CaNiV3O8 (R-3m)

The starting structure is that of CaNi4O8 (R-3m), with the Ni on one of its sites replaced by V.

Method
VASP relaxed the atoms and the lattice in PBE+U, with PBE PAW potentials (O, Ca_pv, V_pv, Ni_pv), a 520 eV cutoff, Gaussian smearing of 0.05 eV, U = 3.25 eV on V d, U = 6.2 eV on Ni d and 5×5×5 k-points along the computed cell's own vectors. r2SCAN was run once at that geometry, with no U, from the same starting spins. The spins are collinear and spin–orbit coupling is left out, so no moment has an orbital part. An atom's moment is the part within a sphere round it, so the atoms' moments needn't add up to the cell's. In a test, such moments on V to Ni lay typically 0.2 to 0.4 μB from measured ordered moments. In a test, a search of spin orders like the one below ended with antiparallel spins for three in four known antiferromagnets, and with parallel ones for seven in eight ferromagnets.

Computing times, on virtual CPUs of a shared server
Method | k-points | Work | Runs | Total CPU time
PBE+U (VASP) | 5×5×5 | 1 cell of 13 atoms, relaxed | 12 | 11 h
r2SCAN (VASP) | 5×5×5 | 1 cell of 13 atoms, fixed geometry | 1 | 24 min
A total includes any relaxation, mostly from another method's geometry, and further runs for band edges, spin states, other properties or references, whose cells and meshes can differ.

The PBE+U formation energy is against the pure elements, each relaxed by the same method but with no U on V or Ni. It includes the fitted corrections of Wang et al. (2021) that the Materials Project uses: −0.687 eV for each O, −1.700 eV for each V and −2.541 eV for each Ni. In a test on known compounds, such values lay typically 0.05 eV per atom from measured enthalpies, and over 0.18 in one case of ten. It doesn't show whether the crystal is stable against other compounds.

Results
Net spin moment of the 13-atom cell: PBE+U gives 5.00 μB, r2SCAN gives 4.99 μB
Formation energy: PBE+U gives −2.409 eV/atom
Volume: PBE+U gives 13.28 Å³ per atom

In PBE+U the state given has parallel spins, and a gap at the computed k-points. Its spins started with sizes of 3 μB on V and 3 μB on Ni. The crystal was first relaxed from a start with parallel spins, and two other patterns of signs were then tried at that geometry. The first state is the one given. The nearest other had antiparallel spins that cancel, and lay within 1 meV per atom of Ni or V of it, above or below. So small a difference leaves the true order open. The relaxation kept the symmetry of the atoms and their starting spins. Any distortions of under 0.02 Å were then averaged out.

Structure
The crystal is trigonal (R-3m). Its 13-atom cell in JSON:
{"lattice_angstrom": [[2.9549, 1.706, 5.7069], [-2.9549, 1.706, 5.7069], [0.0, -3.412, 5.7069]], "species": ["O", "O", "O", "O", "O", "O", "O", "O", "Ca", "V", "V", "V", "Ni"], "fractional": [[0.2739, 0.2739, 0.2739], [0.7261, 0.7261, 0.7261], [0.7596, 0.295, 0.7596], [0.2404, 0.2404, 0.705], [0.2404, 0.705, 0.2404], [0.705, 0.2404, 0.2404], [0.295, 0.7596, 0.7596], [0.7596, 0.7596, 0.295], [0.5, 0.5, 0.5], [0.5, 0.0, 0.5], [0.0, 0.5, 0.5], [0.5, 0.5, 0.0], [0.0, 0.0, 0.0]]}

Spin moments in μB, in the same order of atoms:
PBE+U: −0.01 −0.01 0.01 0.01 0.01 0.01 0.01 0.01 0.02 1.02 1.02 1.02 1.77
r2SCAN: −0.07 −0.07 0.02 0.02 0.02 0.02 0.02 0.02 0.02 1.07 1.07 1.07 1.63